Relaxed structures: TiNbAlC

The amount of V in TiNbAlC was varied, by putting it in place of one Nb atom in cells of 32 and 16 atoms. In each cell the atoms and the lattice relaxed.

V substituting for Nb in TiNbAlC (P-3m1), 12.5% V, relaxed in PBEsol (VASP):
{"group": "P3m1", "cell": {"a": 6.101, "c": 13.724}, "sites": [["Al", "1a", 0, 0, 0.7539], ["Al", "1c", "2/3", "1/3", 0.2458], ["Al", "3d", 0.1613, 0.3226, 0.2485], ["Al", "3d", 0.5004, 0.0009, 0.7535], ["C", "1b", "1/3", "2/3", 0.0012], ["C", "1b", "1/3", "2/3", 0.4992], ["C", "3d", 0.327, 0.1635, 0.4966], ["C", "3d", 0.3338, 0.1669, 0.0005], ["Nb", "1c", "2/3", "1/3", 0.588], ["Nb", "3d", 0.0002, 0.5001, 0.4087], ["Nb", "3d", 0.1663, 0.3326, 0.5889], ["Ti", "1a", 0, 0, 0.0823], ["Ti", "1c", "2/3", "1/3", 0.918], ["Ti", "3d", 0.1669, 0.3338, 0.9179], ["Ti", "3d", 0.5002, 0.0003, 0.0838], ["V", "1a", 0, 0, 0.4161]]}

V substituting for Nb in TiNbAlC (P-3m1), 25% V, relaxed in PBEsol (VASP):
16
Lattice="3.0389 0 0 -1.5194 2.6317 0 0 0 27.318" pbc="T T T"
C 0 0 0.107
Ti 0 1.754 1.249
Al 1.519 0.877 3.509
V 0 1.754 5.626
C 0 0 6.655
Nb 1.519 0.877 7.93
Al 0 1.754 10.196
Ti 1.519 0.877 12.453
C 0 0 13.593
Ti 0 1.754 14.733
Al 1.519 0.877 16.993
Nb 0 1.754 19.257
C 0 0 20.509
Nb 1.519 0.877 21.762
Al 0 1.754 24.026
Ti 1.519 0.877 26.286
